Relaxed structures: ZrTiS4

Sheets with different numbers of (100) layers were taken from layered ZrTiS4, stacked as in the bulk. Indices refer to the conventional cell of the ordered crystal (P2/m). On the hexagonal axes of the simpler crystal in which Ti and Zr aren't told apart, (100) is of the type {0001}. Each sheet stands free in vacuum, and its atoms and in-plane lattice relaxed.

ZrTiS4 (P2/m), relaxed in BEEF-vdW (VASP):
{"group": "P2/m", "cell": {"a": 6.183, "b": 3.572, "c": 6.211, "beta": 90.13}, "sites": [["S", "2m", 0.3464, 0, 0.2266], ["S", "2n", 0.1791, 0.5, 0.7662], ["Ti", "1e", 0.5, 0.5, 0], ["Zr", "1a", 0, 0, 0]]}

A sheet of ZrTiS4 (P2/m), 1 layer, relaxed in HSE06+D3 (VASP):
6
Lattice="6.1266 0 0 0 3.5358 0 0 0 15.9275" pbc="T T F"
S 5.018 1.768 6.523
S 2.126 0 6.566
Zr 0 0 7.964
Ti 3.063 1.768 7.964
S 4.001 0 9.362
S 1.109 1.768 9.404

A sheet of ZrTiS4 (P2/m), 1 layer, relaxed in rev-vdW-DF2 (VASP):
6
Lattice="6.1179 0 0 0 3.5339 0 0 0 15.9275" pbc="T T F"
S 2.12 0 6.549
S 5.015 1.767 6.504
Zr 0 0 7.964
Ti 3.059 1.767 7.964
S 3.998 0 9.378
S 1.103 1.767 9.424

A sheet of ZrTiS4 (P2/m), 1 layer, relaxed in r2SCAN+D3(BJ) (VASP):
6
Lattice="6.1484 0 0 0 3.5505 0 0 0 15.9275" pbc="T T F"
S 5.04 1.775 6.52
S 2.129 0 6.562
Zr 0 0 7.964
Ti 3.074 1.775 7.964
S 4.019 0 9.365
S 1.108 1.775 9.408

A sheet of ZrTiS4 (P2/m), 1 layer, relaxed in BEEF-vdW (VASP):
6
Lattice="6.1804 0 0 0 3.5707 0 0 0 15.9275" pbc="T T F"
S 5.069 1.785 6.512
S 2.138 0 6.555
Zr 0 0 7.964
Ti 3.09 1.785 7.964
S 4.042 0 9.372
S 1.111 1.785 9.415

A sheet of ZrTiS4 (P2/m), 2 layers, relaxed in HSE06+D3 (VASP):
12
Lattice="6.1216 0 0 0 3.5327 0 0 0 21.6471" pbc="T T F"
S 2.124 0 6.439
S 5.012 1.766 6.396
Zr 0.001 0 7.834
Ti 3.06 1.766 7.843
S 3.998 0 9.234
S 1.106 1.766 9.277
S 2.133 0 12.413
S 5.026 1.766 12.37
Zr 0.009 0 13.814
Ti 3.072 1.766 13.804
S 4.007 0 15.208
S 1.12 1.766 15.251

A sheet of ZrTiS4 (P2/m), 2 layers, relaxed in rev-vdW-DF2 (VASP):
12
Lattice="6.1143 0 0 0 3.5317 0 0 0 21.6471" pbc="T T F"
S 2.122 0 6.54
S 5.008 1.766 6.491
Zr 0 0 7.94
Ti 3.051 1.766 7.969
S 4.001 0 9.373
S 1.098 1.766 9.416
S 5.027 1.766 12.231
S 2.124 0 12.274
Zr 0.01 0 13.707
Ti 3.073 1.766 13.678
S 4.002 0 15.107
S 1.116 1.766 15.156

A sheet of ZrTiS4 (P2/m), 2 layers, relaxed in r2SCAN+D3(BJ) (VASP):
12
Lattice="6.143 0 0 0 3.5471 0 0 0 21.6471" pbc="T T F"
S 2.129 0 6.531
S 5.033 1.774 6.486
Zr 0.001 0 7.922
Ti 3.067 1.774 7.943
S 4.018 0 9.333
S 1.104 1.774 9.376
S 2.135 0 12.314
S 5.049 1.774 12.271
Zr 0.01 0 13.725
Ti 3.086 1.774 13.704
S 4.024 0 15.116
S 1.12 1.774 15.161

A sheet of ZrTiS4 (P2/m), 2 layers, relaxed in BEEF-vdW (VASP):
12
Lattice="6.1811 0 0 0 3.5711 0 0 0 21.6471" pbc="T T F"
S 5.068 1.786 6.234
S 2.139 0 6.279
Zr 0 0 7.681
Ti 3.087 1.786 7.695
S 4.044 0 9.096
S 1.108 1.786 9.139
S 5.083 1.786 12.508
S 2.147 0 12.551
Zr 0.01 0 13.967
Ti 3.104 1.786 13.953
S 4.052 0 15.368
S 1.124 1.786 15.413
